Relaxed structures: CsLuS2

In CsLuS2, every S atom was replaced by O or Se. Each began in the structure of CsLuS2, and the atoms and the lattice relaxed within its symmetry.

CsLuS2 (P63/mmc), relaxed in r2SCAN (our DFT code):
{"group": "P6_3/mmc", "cell": {"a": 3.997, "c": 16.047}, "sites": [["Cs", "2c", "1/3", "2/3", 0.25], ["Lu", "2a", 0, 0, 0], ["S", "4f", "1/3", "2/3", 0.5895]]}

CsLuS2 (P63/mmc), relaxed in r2SCAN+D3(BJ)-ATM (our DFT code):
{"group": "P6_3/mmc", "cell": {"a": 3.978, "c": 15.99}, "sites": [["Cs", "2c", "1/3", "2/3", 0.25], ["Lu", "2a", 0, 0, 0], ["S", "4f", "1/3", "2/3", 0.5899]]}

CsLuS2 (P63/mmc), relaxed in rMS-RPBEl (VASP):
{"group": "P6_3/mmc", "cell": {"a": 4.044, "c": 16.193}, "sites": [["Cs", "2c", "1/3", "2/3", 0.25], ["Lu", "2a", 0, 0, 0], ["S", "4f", "1/3", "2/3", 0.5883]]}

CsLuO2 (P63/mmc), relaxed in r2SCAN (our DFT code):
{"group": "P6_3/mmc", "cell": {"a": 3.462, "c": 13.598}, "sites": [["Cs", "2c", "1/3", "2/3", 0.25], ["Lu", "2a", 0, 0, 0], ["O", "4f", "1/3", "2/3", 0.5811]]}

CsLuO2 (P63/mmc), relaxed in r2SCAN+D3(BJ)-ATM (our DFT code):
{"group": "P6_3/mmc", "cell": {"a": 3.454, "c": 13.556}, "sites": [["Cs", "2c", "1/3", "2/3", 0.25], ["Lu", "2a", 0, 0, 0], ["O", "4f", "1/3", "2/3", 0.5814]]}

CsLuO2 (P63/mmc), relaxed in rMS-RPBEl (VASP):
{"group": "P6_3/mmc", "cell": {"a": 3.499, "c": 13.758}, "sites": [["Cs", "2c", "1/3", "2/3", 0.25], ["Lu", "2a", 0, 0, 0], ["O", "4f", "1/3", "2/3", 0.5811]]}

CsLuSe2 (P63/mmc), relaxed in r2SCAN (our DFT code):
{"group": "P6_3/mmc", "cell": {"a": 4.158, "c": 16.655}, "sites": [["Cs", "2c", "1/3", "2/3", 0.25], ["Lu", "2a", 0, 0, 0], ["Se", "4f", "1/3", "2/3", 0.5913]]}

CsLuSe2 (P63/mmc), relaxed in PBEsol (our DFT code):
{"group": "P6_3/mmc", "cell": {"a": 4.107, "c": 16.388}, "sites": [["Cs", "2c", "1/3", "2/3", 0.25], ["Lu", "2a", 0, 0, 0], ["Se", "4f", "1/3", "2/3", 0.5926]]}

CsLuSe2 (P63/mmc), relaxed in r2SCAN+D3(BJ)-ATM (our DFT code):
{"group": "P6_3/mmc", "cell": {"a": 4.136, "c": 16.592}, "sites": [["Cs", "2c", "1/3", "2/3", 0.25], ["Lu", "2a", 0, 0, 0], ["Se", "4f", "1/3", "2/3", 0.5918]]}

CsLuSe2 (P63/mmc), relaxed in rMS-RPBEl (VASP):
{"group": "P6_3/mmc", "cell": {"a": 4.217, "c": 16.884}, "sites": [["Cs", "2c", "1/3", "2/3", 0.25], ["Lu", "2a", 0, 0, 0], ["Se", "4f", "1/3", "2/3", 0.5896]]}

CsLuSe2 (P63/mmc), held on the lattice of CsLuS2, relaxed in r2SCAN (our DFT code):
{"group": "P6_3/mmc", "cell": {"a": 3.997, "c": 16.046}, "sites": [["Cs", "2c", "1/3", "2/3", 0.25], ["Lu", "2a", 0, 0, 0], ["Se", "4f", "1/3", "2/3", 0.595]]}

CsLuSe2 (P63/mmc), held on the lattice of CsLuS2, relaxed in PBEsol (our DFT code):
{"group": "P6_3/mmc", "cell": {"a": 3.95, "c": 15.781}, "sites": [["Cs", "2c", "1/3", "2/3", 0.25], ["Lu", "2a", 0, 0, 0], ["Se", "4f", "1/3", "2/3", 0.5964]]}

CsLuSe2 (P63/mmc), held on the lattice of CsLuS2, relaxed in r2SCAN+D3(BJ)-ATM (our DFT code):
{"group": "P6_3/mmc", "cell": {"a": 3.978, "c": 15.99}, "sites": [["Cs", "2c", "1/3", "2/3", 0.25], ["Lu", "2a", 0, 0, 0], ["Se", "4f", "1/3", "2/3", 0.5954]]}

CsLuSe2 (P63/mmc), held on the lattice of CsLuS2, relaxed in rMS-RPBEl (VASP):
{"group": "P6_3/mmc", "cell": {"a": 4.044, "c": 16.191}, "sites": [["Cs", "2c", "1/3", "2/3", 0.25], ["Lu", "2a", 0, 0, 0], ["Se", "4f", "1/3", "2/3", 0.594]]}
